Relaxed structures: RuO3

Films of RuO3 with (11-20) faces were cut to different thicknesses. Each has the bulk's composition, and bare surfaces. The in-plane lattice was held at the bulk's, and all atoms relaxed.

The (11-20) surface of RuO3 (P6322), 4.7 Å film, relaxed in r2SCAN:
16
Lattice="4.3396 0 0 0 8.1791 0 0 0 17.0039" pbc="T T F"
O 3.253 2.354 5.989
O 1.087 5.825 5.989
O 2.17 0 6.444
Ru 3.183 1.334 7.311
Ru 1.157 6.845 7.311
O 0 0 7.875
O 4.302 2.694 8.259
O 0.038 5.485 8.259
O 2.132 1.396 8.745
O 2.208 6.783 8.745
O 2.17 4.09 9.129
Ru 1.013 2.756 9.693
Ru 3.326 5.424 9.693
O 0 4.09 10.56
O 1.083 1.736 11.015
O 3.257 6.443 11.015

The (11-20) surface of RuO3 (P6322), 4.7 Å film, relaxed in PBEsol:
16
Lattice="4.3235 0 0 0 8.1688 0 0 0 17.0039" pbc="T T F"
O 3.194 2.37 6
O 1.13 5.799 6
O 2.162 0 6.486
Ru 3.175 1.336 7.324
Ru 1.148 6.832 7.324
O 0 0 7.901
O 4.317 2.681 8.21
O 0.007 5.488 8.21
O 2.155 1.403 8.794
O 2.168 6.765 8.794
O 2.162 4.084 9.103
Ru 1.013 2.748 9.68
Ru 3.31 5.421 9.68
O 0 4.084 10.518
O 1.032 1.715 11.004
O 3.292 6.454 11.004

The (11-20) surface of RuO3 (P6322), 7.1 Å film, relaxed in r2SCAN:
24
Lattice="4.3396 0 0 0 8.1791 0 0 0 19.3611" pbc="T T F"
O 3.086 2.336 5.985
O 1.253 5.843 5.985
O 2.17 0 6.561
Ru 3.203 1.377 7.345
Ru 1.137 6.802 7.345
O 0 0 7.875
O 4.337 2.647 8.203
O 0.003 5.532 8.203
O 2.168 1.405 8.814
O 2.171 6.774 8.814
O 2.17 4.09 8.85
Ru 1.085 2.793 9.681
Ru 3.255 5.387 9.681
O 0.002 1.405 10.547
O 0 4.09 10.511
O 4.338 6.774 10.547
O 2.172 2.647 11.158
O 2.167 5.532 11.158
O 2.17 0 11.486
Ru 3.306 1.377 12.016
Ru 1.033 6.802 12.016
O 0 0 12.8
O 3.423 2.336 13.376
O 0.916 5.843 13.376

The (11-20) surface of RuO3 (P6322), 7.1 Å film, relaxed in PBEsol:
24
Lattice="4.3235 0 0 0 8.1688 0 0 0 19.3611" pbc="T T F"
O 3.079 2.326 5.974
O 1.245 5.842 5.974
O 2.162 0 6.57
Ru 3.194 1.374 7.348
Ru 1.129 6.795 7.348
O 0 0 7.895
O 4.319 2.647 8.191
O 0.005 5.522 8.191
O 2.157 1.411 8.822
O 2.166 6.758 8.822
O 2.162 4.084 8.859
Ru 1.081 2.781 9.681
Ru 3.243 5.388 9.681
O 0.005 1.411 10.539
O 0 4.084 10.502
O 4.319 6.758 10.539
O 2.166 2.647 11.17
O 2.157 5.522 11.17
O 2.162 0 11.466
Ru 3.291 1.374 12.013
Ru 1.033 6.795 12.013
O 0 0 12.791
O 3.406 2.326 13.387
O 0.917 5.842 13.387

The (11-20) surface of RuO3 (P6322), 9.4 Å film, relaxed in r2SCAN:
32
Lattice="4.3396 0 0 0 8.1791 0 0 0 21.7182" pbc="T T F"
O 3.088 2.316 5.966
O 1.251 5.863 5.966
O 2.17 0 6.56
Ru 3.208 1.379 7.34
Ru 1.131 6.8 7.34
O 0 0 7.871
O 0.008 2.655 8.177
O 4.331 5.524 8.177
O 2.179 1.413 8.8
O 2.161 6.766 8.8
O 2.17 4.09 8.955
Ru 1.055 2.766 9.699
Ru 3.285 5.413 9.699
O 0.016 1.439 10.525
O 0 4.09 10.494
O 4.323 6.741 10.525
O 2.17 0 11.224
O 2.186 2.651 11.193
O 2.153 5.528 11.193
Ru 3.225 1.324 12.019
Ru 1.115 6.855 12.019
O 0 0 12.763
O 0.009 2.676 12.918
O 4.331 5.503 12.918
O 2.178 1.434 13.541
O 2.161 6.745 13.541
O 2.17 4.09 13.847
Ru 1.039 2.711 14.378
Ru 3.301 5.469 14.378
O 0 4.09 15.159
O 0.919 1.773 15.752
O 3.421 6.406 15.752

The (11-20) surface of RuO3 (P6322), 9.4 Å film, relaxed in PBEsol:
32
Lattice="4.3235 0 0 0 8.1688 0 0 0 21.7182" pbc="T T F"
O 3.071 2.316 5.964
O 1.253 5.853 5.964
O 2.162 0 6.569
Ru 3.196 1.376 7.345
Ru 1.127 6.793 7.345
O 0 0 7.887
O 4.322 2.653 8.176
O 0.001 5.516 8.176
O 2.161 1.414 8.809
O 2.163 6.755 8.809
O 2.162 4.084 8.96
Ru 1.052 2.758 9.698
Ru 3.272 5.411 9.698
O 0.014 1.432 10.521
O 0 4.084 10.495
O 4.309 6.736 10.521
O 2.162 0 11.224
O 2.176 2.652 11.197
O 2.148 5.517 11.197
Ru 3.214 1.327 12.02
Ru 1.11 6.842 12.02
O 0 0 12.758
O 4.322 2.671 12.909
O 0.001 5.498 12.909
O 2.16 1.431 13.542
O 2.163 6.737 13.542
O 2.162 4.084 13.831
Ru 1.034 2.709 14.373
Ru 3.289 5.46 14.373
O 0 4.084 15.15
O 0.909 1.768 15.755
O 3.414 6.4 15.755

The (11-20) surface of RuO3 (P6322), 11.8 Å film, relaxed in r2SCAN:
40
Lattice="4.3396 0 0 0 8.1791 0 0 0 24.0753" pbc="T T F"
O 3.087 2.318 5.966
O 1.253 5.861 5.966
O 2.17 0 6.559
Ru 3.207 1.379 7.338
Ru 1.132 6.8 7.338
O 0 0 7.866
O 0.006 2.658 8.176
O 4.333 5.521 8.176
O 2.178 1.411 8.799
O 2.162 6.768 8.799
O 2.17 4.09 8.966
Ru 1.051 2.761 9.7
Ru 3.288 5.418 9.7
O 0.012 1.429 10.503
O 0 4.09 10.491
O 4.328 6.75 10.503
O 2.18 2.645 11.19
O 2.16 5.534 11.19
O 2.17 0 11.32
Ru 3.255 1.352 12.038
Ru 1.085 6.827 12.038
O 0 0 12.756
O 4.33 2.645 12.886
O 0.01 5.534 12.886
O 2.158 1.429 13.573
O 2.17 4.09 13.584
O 2.182 6.75 13.573
Ru 1.118 2.761 14.375
Ru 3.221 5.418 14.375
O 0 4.09 15.109
O 4.331 1.411 15.276
O 0.008 6.768 15.276
O 2.164 2.658 15.9
O 2.176 5.521 15.9
O 2.17 0 16.209
Ru 3.302 1.379 16.737
Ru 1.038 6.8 16.737
O 0 0 17.516
O 3.423 2.318 18.109
O 0.917 5.861 18.109

The (11-20) surface of RuO3 (P6322), 11.8 Å film, relaxed in PBEsol:
40
Lattice="4.3235 0 0 0 8.1688 0 0 0 24.0753" pbc="T T F"
O 3.071 2.315 5.963
O 1.253 5.853 5.963
O 2.162 0 6.57
Ru 3.196 1.376 7.345
Ru 1.128 6.793 7.345
O 0 0 7.885
O 4.321 2.655 8.175
O 0.003 5.514 8.175
O 2.16 1.413 8.81
O 2.163 6.756 8.81
O 2.162 4.084 8.967
Ru 1.05 2.754 9.699
Ru 3.273 5.415 9.699
O 0.01 1.424 10.503
O 0 4.084 10.489
O 4.313 6.745 10.503
O 2.171 2.648 11.196
O 2.152 5.521 11.196
O 2.162 0 11.319
Ru 3.243 1.354 12.038
Ru 1.081 6.815 12.038
O 0 0 12.757
O 4.314 2.648 12.879
O 0.009 5.521 12.879
O 2.152 1.424 13.572
O 2.162 4.084 13.587
O 2.172 6.745 13.572
Ru 1.111 2.754 14.376
Ru 3.212 5.415 14.376
O 0 4.084 15.108
O 0.001 1.413 15.265
O 4.322 6.756 15.265
O 2.165 2.655 15.9
O 2.159 5.514 15.9
O 2.162 0 16.19
Ru 3.289 1.376 16.73
Ru 1.034 6.793 16.73
O 0 0 17.505
O 3.414 2.315 18.112
O 0.909 5.853 18.112
